Relaxed structures: C5H5ClIN

In C5H5ClIN, every Cl atom was replaced by F or Br. Each began in the structure of C5H5ClIN, and the atoms and the lattice relaxed within its symmetry.

C5H5ClIN (P21/m), relaxed in r2SCAN+D3(BJ)-ATM+SOC:
{"group": "P2_1/m", "cell": {"a": 6.883, "b": 6.422, "c": 8.501, "beta": 102.9}, "sites": [["C", "2e", 0.0254, 0.75, 0.4418], ["C", "2e", 0.0432, 0.75, 0.166], ["C", "2e", 0.1406, 0.75, 0.3264], ["C", "2e", 0.1811, 0.25, 0.6038], ["C", "2e", 0.2701, 0.25, 0.766], ["Cl", "2e", 0.1656, 0.75, 0.0121], ["H", "2e", 0.1015, 0.75, 0.5681], ["H", "2e", 0.2313, 0.25, 0.9974], ["H", "2e", 0.2725, 0.25, 0.5153], ["H", "2e", 0.3013, 0.75, 0.3605], ["H", "2e", 0.4288, 0.25, 0.8151], ["I", "2e", 0.4682, 0.25, 0.2473], ["N", "2e", 0.1569, 0.25, 0.8755]]}

C5H5FIN (P21/m), relaxed in rVV10:
{"group": "P2_1/m", "cell": {"a": 6.713, "b": 6.15, "c": 8.681, "beta": 103.82}, "sites": [["C", "2e", 0.0291, 0.75, 0.4408], ["C", "2e", 0.0594, 0.75, 0.1743], ["C", "2e", 0.1556, 0.75, 0.3336], ["C", "2e", 0.1844, 0.25, 0.6131], ["C", "2e", 0.2706, 0.25, 0.7749], ["F", "2e", 0.1612, 0.75, 0.0587], ["H", "2e", 0.1018, 0.75, 0.5674], ["H", "2e", 0.2166, 0.25, 0.0004], ["H", "2e", 0.2828, 0.25, 0.5296], ["H", "2e", 0.3217, 0.75, 0.373], ["H", "2e", 0.4339, 0.25, 0.8295], ["I", "2e", 0.4477, 0.25, 0.2517], ["N", "2e", 0.1462, 0.25, 0.8772]]}

C5H5FIN (P21/m), relaxed in r2SCAN+D3(BJ):
{"group": "P2_1/m", "cell": {"a": 6.746, "b": 6.205, "c": 8.711, "beta": 104.69}, "sites": [["C", "2e", 0.029, 0.75, 0.4423], ["C", "2e", 0.0556, 0.75, 0.1781], ["C", "2e", 0.153, 0.75, 0.3368], ["C", "2e", 0.1835, 0.25, 0.6122], ["C", "2e", 0.2701, 0.25, 0.7731], ["F", "2e", 0.1538, 0.75, 0.0651], ["H", "2e", 0.1022, 0.75, 0.5683], ["H", "2e", 0.219, 0.25, 0.9965], ["H", "2e", 0.28, 0.25, 0.5301], ["H", "2e", 0.318, 0.75, 0.3762], ["H", "2e", 0.4325, 0.25, 0.8282], ["I", "2e", 0.4397, 0.25, 0.2489], ["N", "2e", 0.1482, 0.25, 0.8738]]}

C5H5FIN (P21/m), relaxed in r2SCAN+D3(BJ)-ATM+SOC:
{"group": "P2_1/m", "cell": {"a": 6.775, "b": 6.213, "c": 8.751, "beta": 105.02}, "sites": [["C", "2e", 0.029, 0.75, 0.4429], ["C", "2e", 0.0535, 0.75, 0.1794], ["C", "2e", 0.1517, 0.75, 0.3377], ["C", "2e", 0.1829, 0.25, 0.6115], ["C", "2e", 0.2705, 0.25, 0.7719], ["F", "2e", 0.1505, 0.75, 0.0669], ["H", "2e", 0.1029, 0.75, 0.5685], ["H", "2e", 0.2209, 0.25, 0.9948], ["H", "2e", 0.2785, 0.25, 0.5296], ["H", "2e", 0.3163, 0.75, 0.377], ["H", "2e", 0.4326, 0.25, 0.8267], ["I", "2e", 0.4378, 0.25, 0.249], ["N", "2e", 0.1498, 0.25, 0.8723]]}

C5H5BrIN (P21/m), relaxed in rVV10:
{"group": "P2_1/m", "cell": {"a": 6.896, "b": 6.543, "c": 8.464, "beta": 102.15}, "sites": [["Br", "2e", 0.1838, 0.75, 0.0015], ["C", "2e", 0.0198, 0.75, 0.451], ["C", "2e", 0.0411, 0.75, 0.1722], ["C", "2e", 0.1362, 0.75, 0.3338], ["C", "2e", 0.1869, 0.25, 0.5944], ["C", "2e", 0.2747, 0.25, 0.7576], ["H", "2e", 0.0947, 0.75, 0.5782], ["H", "2e", 0.2328, 0.25, 0.9911], ["H", "2e", 0.2796, 0.25, 0.5047], ["H", "2e", 0.2972, 0.75, 0.3687], ["H", "2e", 0.4336, 0.25, 0.8061], ["I", "2e", 0.478, 0.25, 0.2463], ["N", "2e", 0.1595, 0.25, 0.8688]]}

C5H5BrIN (P21/m), relaxed in r2SCAN+D3(BJ):
{"group": "P2_1/m", "cell": {"a": 6.951, "b": 6.573, "c": 8.433, "beta": 102.77}, "sites": [["Br", "2e", 0.1755, 0.75, 0.0042], ["C", "2e", 0.019, 0.75, 0.4506], ["C", "2e", 0.0381, 0.75, 0.1725], ["C", "2e", 0.1334, 0.75, 0.3343], ["C", "2e", 0.1855, 0.25, 0.5957], ["C", "2e", 0.2727, 0.25, 0.7592], ["H", "2e", 0.0936, 0.75, 0.5779], ["H", "2e", 0.2332, 0.25, 0.9917], ["H", "2e", 0.2766, 0.25, 0.5068], ["H", "2e", 0.2925, 0.75, 0.3695], ["H", "2e", 0.4297, 0.25, 0.8087], ["I", "2e", 0.4767, 0.25, 0.2436], ["N", "2e", 0.1598, 0.25, 0.8693]]}

C5H5BrIN (P21/m), relaxed in r2SCAN+D3(BJ)-ATM+SOC:
{"group": "P2_1/m", "cell": {"a": 6.962, "b": 6.597, "c": 8.456, "beta": 102.78}, "sites": [["Br", "2e", 0.1756, 0.75, 0.0035], ["C", "2e", 0.019, 0.75, 0.4487], ["C", "2e", 0.0381, 0.75, 0.1714], ["C", "2e", 0.1332, 0.75, 0.3328], ["C", "2e", 0.1851, 0.25, 0.5976], ["C", "2e", 0.2722, 0.25, 0.7607], ["H", "2e", 0.0935, 0.75, 0.5757], ["H", "2e", 0.2327, 0.25, 0.9925], ["H", "2e", 0.2762, 0.25, 0.509], ["H", "2e", 0.2922, 0.75, 0.3678], ["H", "2e", 0.429, 0.25, 0.8102], ["I", "2e", 0.4766, 0.25, 0.2441], ["N", "2e", 0.1594, 0.25, 0.8705]]}
